Crystal record: TaCu8 (I4/mmm)

TaCu8 was modelled from TaNi8 (I4/mmm) by replacing Ni by Cu.

Method
We optimised the atoms and lattice with plane-wave r2SCAN in our DFT code, keeping the symmetry. For comparison we relaxed it with the hybrid HSE06 (our DFT code), PBEsol (our DFT code) and the machine-learned potential PET-OMat-S.

Computing times, on virtual CPUs of a shared AMD EPYC server
Method | k-points | One run
r2SCAN (our DFT code) | 9×9×9 | 68 s on 1 CPU
PBEsol (our DFT code) | 9×9×9 | 48 s on 1 CPU
mBEEF (VASP) | 9×9×9 | not given
r2SCAN+rVV10 (our DFT code) | 9×9×9 | 55 s on 2 CPUs
HSE06 (our DFT code) | 9×9×9 | 47 s on 16 CPUs
PET-OMat-S | n/a | under 1 s on 1 CPU
One run is the wall time to compute the 9-atom cell from scratch, at fixed geometry with those k-points, plus any analysis of its bands, orbitals and charges, which differs between methods.

r2SCAN: This metal's shear constants change too much with the k-mesh or smearing to give. HSE06 tends to make a metal's bands too wide and its moments too large, so a GGA is often nearer to measurement. The density of states is a broadened average over interpolated bands, and can be 20% or more from the value at the Fermi level itself.

Structure
data_TaCu8
_symmetry_space_group_name_H-M 'I4/mmm'
_symmetry_Int_Tables_number 139
_cell_length_a 7.919
_cell_length_b 7.919
_cell_length_c 3.53
_cell_angle_alpha 90
_cell_angle_beta 90
_cell_angle_gamma 90
loop_
_atom_site_label
_atom_site_fract_x
_atom_site_fract_y
_atom_site_fract_z
Cu1 0.329 0.329 0
Cu2 0 0.3364 0
Ta1 0 0 0

Properties
Formation energy (eV/atom): r2SCAN gives 0.126, HSE06 gives 0.167, PBEsol gives 0.116, PET-OMat-S gives 0.115
Volume per atom (Å³): r2SCAN gives 12.30, HSE06 gives 12.77, PBEsol gives 12.15, PET-OMat-S gives 12.68
Bulk modulus (GPa): r2SCAN gives 167, PBEsol gives 172, PET-OMat-S gives 144
Density of states at E_F (states/eV per atom): r2SCAN gives 0.57, HSE06 gives 0.45, PBEsol gives 0.60
Highest phonon at Γ (cm⁻¹): PBEsol gives 228, PET-OMat-S gives 212

It has no band gap in r2SCAN, and the states at the Fermi level are mainly Ta d and Cu d. It has none in HSE06 either.

Stability
At 0 K, PBEsol finds no imaginary vibration at the zone centre. In r2SCAN it is unstable against its elements.